Relaxed structures: Ti6Ga2As

Films of Ti6Ga2As with (10-10) faces were cut to different thicknesses. Each has the bulk's composition, and bare surfaces. Indices refer to the conventional cell of the ordered crystal (P-62m). The in-plane lattice was held at the bulk's, and all atoms relaxed.

The (10-10) surface of Ti6Ga2As (P-62m), 6.0 Å film, relaxed in r2SCAN (VASP):
9
Lattice="7.0189 0 0 0 3.4472 0 0 0 17.7618" pbc="T T F"
Ti 2.117 1.724 6.65
Ga 0.018 0 6.835
Ti 4.385 0 7.177
Ti 1.684 0 8.881
As 3.569 1.724 8.881
Ti 6.275 1.724 8.881
Ti 4.385 0 10.585
Ga 0.018 0 10.926
Ti 2.117 1.724 11.112

The (10-10) surface of Ti6Ga2As (P-62m), 6.0 Å film, relaxed in PBEsol (VASP):
9
Lattice="6.9648 0 0 0 3.4128 0 0 0 17.7618" pbc="T T F"
Ti 2.117 1.706 6.683
Ga 0.019 0 6.838
Ti 4.36 0 7.205
Ti 1.665 0 8.881
As 3.529 1.706 8.881
Ti 6.191 1.706 8.881
Ti 4.36 0 10.557
Ga 0.019 0 10.924
Ti 2.117 1.706 11.079

The (10-10) surface of Ti6Ga2As (P-62m), 12.1 Å film, relaxed in r2SCAN (VASP):
18
Lattice="7.0189 0 0 0 3.4472 0 0 0 23.7962" pbc="T T F"
Ti 2.089 1.724 6.656
Ga 0.012 0 6.81
Ti 4.385 0 7.166
As 3.545 1.724 8.848
Ti 6.288 1.724 8.831
Ti 1.669 0 8.865
Ti 4.437 0 10.474
Ga 0.005 0 10.875
Ti 2.135 1.724 11.281
Ti 5.644 1.724 12.516
Ga 3.515 0 12.922
Ti 0.927 0 13.322
Ti 5.179 0 14.931
As 0.036 1.724 14.948
Ti 2.778 1.724 14.965
Ti 0.876 0 16.63
Ga 3.522 0 16.986
Ti 5.599 1.724 17.14

The (10-10) surface of Ti6Ga2As (P-62m), 12.1 Å film, relaxed in PBEsol (VASP):
18
Lattice="6.9648 0 0 0 3.4128 0 0 0 23.7962" pbc="T T F"
Ti 2.107 1.706 6.715
Ga 0.02 0 6.824
Ti 4.365 0 7.234
Ti 6.214 1.706 8.846
Ti 1.647 0 8.875
As 3.508 1.706 8.892
Ti 4.398 0 10.5
Ga 0 0 10.873
Ti 2.117 1.706 11.283
Ti 5.6 1.706 12.514
Ga 3.482 0 12.923
Ti 0.916 0 13.296
Ti 5.129 0 14.921
As 0.026 1.706 14.904
Ti 2.732 1.706 14.95
Ti 0.882 0 16.562
Ga 3.502 0 16.972
Ti 5.59 1.706 17.082

The (10-10) surface of Ti6Ga2As (P-62m), 18.1 Å film, relaxed in r2SCAN (VASP):
27
Lattice="7.0189 0 0 0 3.4472 0 0 0 29.8307" pbc="T T F"
Ti 2.086 1.724 6.641
Ga 0.009 0 6.795
Ti 4.383 0 7.153
As 3.541 1.724 8.832
Ti 6.285 1.724 8.816
Ti 1.664 0 8.85
Ti 4.437 0 10.452
Ga 0 0 10.861
Ti 2.129 1.724 11.259
Ti 5.636 1.724 12.505
Ga 3.518 0 12.896
Ti 0.933 0 13.304
Ti 5.171 0 14.915
As 0.009 1.724 14.915
Ti 2.785 1.724 14.915
Ti 0.933 0 16.527
Ga 3.518 0 16.935
Ti 5.636 1.724 17.326
Ti 2.129 1.724 18.572
Ga 0 0 18.97
Ti 4.437 0 19.379
Ti 1.664 0 20.98
As 3.541 1.724 20.998
Ti 6.285 1.724 21.015
Ti 4.383 0 22.678
Ga 0.009 0 23.036
Ti 2.086 1.724 23.189

The (10-10) surface of Ti6Ga2As (P-62m), 18.1 Å film, relaxed in PBEsol (VASP):
27
Lattice="6.9648 0 0 0 3.4128 0 0 0 29.8307" pbc="T T F"
Ti 2.106 1.706 6.711
Ga 0.019 0 6.821
Ti 4.363 0 7.23
Ti 6.217 1.706 8.846
Ti 1.645 0 8.874
As 3.508 1.706 8.889
Ti 4.405 0 10.492
Ga 0.002 0 10.881
Ti 2.115 1.706 11.274
Ti 5.593 1.706 12.527
Ga 3.483 0 12.911
Ti 0.917 0 13.31
Ti 5.122 0 14.915
As 0.002 1.706 14.915
Ti 2.744 1.706 14.915
Ti 0.917 0 16.521
Ga 3.483 0 16.92
Ti 5.593 1.706 17.304
Ti 2.115 1.706 18.557
Ga 0.002 0 18.95
Ti 4.405 0 19.339
As 3.508 1.706 20.942
Ti 1.645 0 20.957
Ti 6.217 1.706 20.985
Ti 4.363 0 22.601
Ga 0.019 0 23.009
Ti 2.106 1.706 23.12
